Computed properties of YPt2AlP (P4/nmm)

YPt2AlP was modelled from YPt2InSb (P4/nmm; itself made from LaPt2Si2 by substitution) by replacing Sb by P, then replacing In by Cd, then replacing Cd by Al.

The DFT code relaxed the cell in PBEsol, with the DFT code's soft PAW datasets, plane waves to 420 eV, Gaussian smearing of 0.1 eV. A copy was also relaxed with the machine-learned potential SevenNet-0 and r2SCAN.

Computing times, on virtual CPUs of a shared Intel Xeon (Granite Rapids) server
Method | k-points | One run
PBEsol | 8×8×4 | 68 s on 1 CPU
r2SCAN | 8×8×4 | 66 s on 1 CPU
SevenNet-0 | n/a | under 1 s on 1 CPU
One run is the wall time to compute the 10-atom cell from scratch, at fixed geometry with those k-points, plus any analysis of its bands, orbitals and charges, which differs between methods.

The density of states is a broadened average over interpolated bands, and can be 20% or more from the value at the Fermi level itself. The formation energy's elemental references include orthorhombic P.

The crystal is tetragonal (P4/nmm). Its primitive cell in fractional coordinates:
a, b, c = 4.312, 4.312, 9.422 Å; α, β, γ = 90°, 90°, 90°
Y 0 0.5 0.2629
Y 0.5 0 0.7371
Al 0 0.5 0.8674
Al 0.5 0 0.1326
P 0 0 0.5
P 0.5 0.5 0.5
Pt 0 0 0
Pt 0.5 0.5 0
Pt 0 0.5 0.6068
Pt 0.5 0 0.3932

Property | Method and value
Formation energy (eV/atom) | PBEsol gives −1.038, SevenNet-0 gives −1.004, r2SCAN gives −1.106
Volume per atom (Å³) | PBEsol gives 17.52, SevenNet-0 gives 18.58, r2SCAN gives 17.85
Density of states at E_F (states/eV per atom) | PBEsol gives 0.67, r2SCAN gives 0.57
Highest phonon at Γ (cm⁻¹) | PBEsol gives 371, SevenNet-0 gives 310

It has no band gap in PBEsol.

At 0 K, PBEsol finds it unstable against strain.